Relaxed structures: CuAg7O4

One point defect at a time was put into CuAg7O4: Ag vacancy (site 2 of 3); Cu-on-Ag antisite (site 2 of 3); Cu-on-Ag antisite (site 3 of 3). The perfect cell has 24 atoms. Its lattice was held, and the atoms relaxed.

CuAg7O4 (R-3m), relaxed in PBE (VASP):
{"group": "R-3m", "cell": {"a": 6.999, "c": 15.109}, "sites": [["Ag", "3a", 0, 0, 0], ["Ag", "9d", 0, 0.5, 0.5], ["Ag", "9e", 0, 0.5, 0], ["Cu", "3b", 0, 0, 0.5], ["O", "6c", 0, 0, 0.1364], ["O", "6c", 0, 0, 0.3785]]}

A neutral Ag vacancy (site 2 of 3) in CuAg7O4 (R-3m), 24-atom cell, spin-polarized, relaxed in PBE (VASP):
{"group": "C2/m", "cell": {"a": 12.123, "b": 6.999, "c": 10.853, "beta": 111.86}, "sites": [["Ag", "2b", 0, 0.5, 0], ["Ag", "2c", 0, 0, 0.5], ["Ag", "2d", 0, 0.5, 0.5], ["Ag", "4e", 0.25, 0.25, 0], ["Ag", "4f", 0.25, 0.25, 0.5], ["Ag", "4i", 0.245, 0.5, 0.2505], ["Ag", "8j", 0.0082, 0.2558, 0.7462], ["Cu", "4i", 0.2347, 0.5, 0.7489], ["O", "4i", 0.0632, 0.5, 0.2049], ["O", "4i", 0.073, 0, 0.7041], ["O", "4i", 0.1898, 0.5, 0.5674], ["O", "4i", 0.2061, 0, 0.0727]]}

A neutral Cu-on-Ag antisite (site 2 of 3) in CuAg7O4 (R-3m), 24-atom cell, relaxed in PBE (VASP):
{"group": "C2/m", "cell": {"a": 12.123, "b": 6.999, "c": 10.853, "beta": 111.86}, "sites": [["Ag", "2b", 0, 0.5, 0], ["Ag", "2c", 0, 0, 0.5], ["Ag", "2d", 0, 0.5, 0.5], ["Ag", "4e", 0.25, 0.25, 0], ["Ag", "4f", 0.25, 0.25, 0.5], ["Ag", "4i", 0.2493, 0.5, 0.2483], ["Ag", "8j", 0.0003, 0.2485, 0.2492], ["Cu", "2a", 0, 0, 0], ["Cu", "4i", 0.2361, 0, 0.2406], ["O", "4i", 0.0679, 0.5, 0.2046], ["O", "4i", 0.069, 0, 0.7045], ["O", "4i", 0.1673, 0, 0.0565], ["O", "4i", 0.1923, 0.5, 0.576]]}

A neutral Cu-on-Ag antisite (site 3 of 3) in CuAg7O4 (R-3m), 24-atom cell, relaxed in PBE (VASP):
{"group": "R-3m", "cell": {"a": 6.999, "c": 30.218}, "sites": [["Ag", "3a", 0, 0, 0], ["Ag", "9d", 0, 0.5, 0.5], ["Ag", "9e", 0, 0.5, 0], ["Ag", "18h", 0.0001, 0.5, 0.2465], ["Cu", "3b", 0, 0, 0.5], ["Cu", "6c", 0, 0, 0.2506], ["O", "6c", 0, 0, 0.0682], ["O", "6c", 0, 0, 0.1899], ["O", "6c", 0, 0, 0.3114], ["O", "6c", 0, 0, 0.4394]]}
